Relaxed structures: NaInO2

One point defect at a time was put into NaInO2: O vacancy; Na vacancy; Cu interstitial. The perfect cell has 28 atoms. Its lattice was held, and the atoms relaxed.

A neutral O vacancy in NaInO2 (R-3m), 28-atom cell, relaxed in PBEsol (VASP):
{"group": "R3", "cell": {"a": 8.586, "c": 16.389}, "sites": [["In", "3a", 0, 0, 0.4286], ["In", "9b", 0.0466, 0.8143, 0.0956], ["In", "9b", 0.1445, 0.4283, 0.4282], ["Na", "3a", 0, 0, 0.9281], ["Na", "9b", 0.0451, 0.8077, 0.5949], ["Na", "9b", 0.1339, 0.418, 0.9308], ["O", "3a", 0, 0, 0.6903], ["O", "9b", 0.043, 0.8062, 0.3574], ["O", "9b", 0.0499, 0.8104, 0.8335], ["O", "9b", 0.1401, 0.4239, 0.6881], ["O", "9b", 0.1414, 0.4276, 0.1668]]}

A neutral Na vacancy in NaInO2 (R-3m), 28-atom cell, spin-polarized, relaxed in PBEsol (VASP):
{"group": "R-3", "cell": {"a": 8.586, "c": 16.389}, "sites": [["In", "3b", 0, 0, 0.5], ["In", "18f", 0.0498, 0.8128, 0.1635], ["Na", "18f", 0.0521, 0.8069, 0.6671], ["O", "6c", 0, 0, 0.2361], ["O", "18f", 0.0471, 0.81, 0.4281], ["O", "18f", 0.0488, 0.8021, 0.9024]]}

A neutral Cu interstitial in NaInO2 (R-3m), 28-atom cell, relaxed in PBEsol (VASP):
{"group": "P-1", "cell": {"a": 7.377, "b": 7.377, "c": 7.377, "alpha": 71.18, "beta": 71.18, "gamma": 71.18}, "sites": [["Cu", "1h", 0.5, 0.5, 0.5], ["In", "1f", 0.5, 0, 0.5], ["In", "2i", 0.0673, 0.2913, 0.6503], ["In", "2i", 0.2139, 0.8625, 0.9314], ["In", "2i", 0.3629, 0.4315, 0.2099], ["Na", "1c", 0, 0.5, 0], ["Na", "2i", 0.1672, 0.0636, 0.2747], ["Na", "2i", 0.1926, 0.7065, 0.6028], ["Na", "2i", 0.4248, 0.2142, 0.8645], ["O", "2i", 0.0631, 0.403, 0.3305], ["O", "2i", 0.0938, 0.1703, 0.9595], ["O", "2i", 0.186, 0.9927, 0.6185], ["O", "2i", 0.2401, 0.74, 0.2418], ["O", "2i", 0.3274, 0.5528, 0.9023], ["O", "2i", 0.381, 0.3068, 0.5326], ["O", "2i", 0.4781, 0.1191, 0.1903]]}
